Relaxed structures: TiNiSi

A uniaxial stress strained TiNiSi along [100]. Positive strain is tensile. The atoms and the rest of the lattice relaxed, so that the only stress is the imposed one.

TiNiSi (Pnma), -2% uniaxial strain along [100], relaxed in r2SCAN (VASP):
{"group": "Pnma", "cell": {"a": 6.009, "b": 3.67, "c": 6.992}, "sites": [["Ni", "4c", 0.1424, 0.25, 0.44], ["Si", "4c", 0.234, 0.75, 0.6212], ["Ti", "4c", 0.0229, 0.25, 0.8175]]}

TiNiSi (Pnma), -2% uniaxial strain along [100], relaxed in PBEsol (VASP):
{"group": "Pnma", "cell": {"a": 5.971, "b": 3.655, "c": 6.974}, "sites": [["Ni", "4c", 0.143, 0.25, 0.4406], ["Si", "4c", 0.2349, 0.75, 0.622], ["Ti", "4c", 0.024, 0.25, 0.8177]]}

TiNiSi (Pnma), -1% uniaxial strain along [100], relaxed in r2SCAN (VASP):
{"group": "Pnma", "cell": {"a": 6.07, "b": 3.656, "c": 6.98}, "sites": [["Ni", "4c", 0.1413, 0.25, 0.4397], ["Si", "4c", 0.2335, 0.75, 0.6212], ["Ti", "4c", 0.0223, 0.25, 0.818]]}

TiNiSi (Pnma), -1% uniaxial strain along [100], relaxed in PBEsol (VASP):
{"group": "Pnma", "cell": {"a": 6.032, "b": 3.641, "c": 6.963}, "sites": [["Ni", "4c", 0.1419, 0.25, 0.4403], ["Si", "4c", 0.2344, 0.75, 0.6221], ["Ti", "4c", 0.0234, 0.25, 0.8182]]}

TiNiSi (Pnma), +1% uniaxial strain along [100], relaxed in r2SCAN (VASP):
{"group": "Pnma", "cell": {"a": 6.193, "b": 3.629, "c": 6.96}, "sites": [["Ni", "4c", 0.1391, 0.25, 0.4393], ["Si", "4c", 0.233, 0.75, 0.6212], ["Ti", "4c", 0.0213, 0.25, 0.8189]]}

TiNiSi (Pnma), +1% uniaxial strain along [100], relaxed in PBEsol (VASP):
{"group": "Pnma", "cell": {"a": 6.154, "b": 3.612, "c": 6.943}, "sites": [["Ni", "4c", 0.1398, 0.25, 0.4398], ["Si", "4c", 0.2337, 0.75, 0.6221], ["Ti", "4c", 0.0224, 0.25, 0.8193]]}

TiNiSi (Pnma), +2% uniaxial strain along [100], relaxed in r2SCAN (VASP):
{"group": "Pnma", "cell": {"a": 6.254, "b": 3.616, "c": 6.95}, "sites": [["Ni", "4c", 0.1382, 0.25, 0.4391], ["Si", "4c", 0.2329, 0.75, 0.6212], ["Ti", "4c", 0.021, 0.25, 0.8193]]}

TiNiSi (Pnma), +2% uniaxial strain along [100], relaxed in PBEsol (VASP):
{"group": "Pnma", "cell": {"a": 6.215, "b": 3.599, "c": 6.933}, "sites": [["Ni", "4c", 0.1388, 0.25, 0.4396], ["Si", "4c", 0.2335, 0.75, 0.6222], ["Ti", "4c", 0.0219, 0.25, 0.8198]]}

TiNiSi (Pnma), +2% uniaxial strain along [100], other dimensions held, relaxed in r2SCAN (VASP):
{"group": "Pnma", "cell": {"a": 6.254, "b": 3.643, "c": 6.971}, "sites": [["Ni", "4c", 0.1385, 0.25, 0.4393], ["Si", "4c", 0.2329, 0.75, 0.6209], ["Ti", "4c", 0.0207, 0.25, 0.8187]]}

TiNiSi (Pnma), +2% uniaxial strain along [100], other dimensions held, relaxed in PBEsol (VASP):
{"group": "Pnma", "cell": {"a": 6.215, "b": 3.626, "c": 6.953}, "sites": [["Ni", "4c", 0.1391, 0.25, 0.4398], ["Si", "4c", 0.2335, 0.75, 0.6218], ["Ti", "4c", 0.0217, 0.25, 0.8191]]}
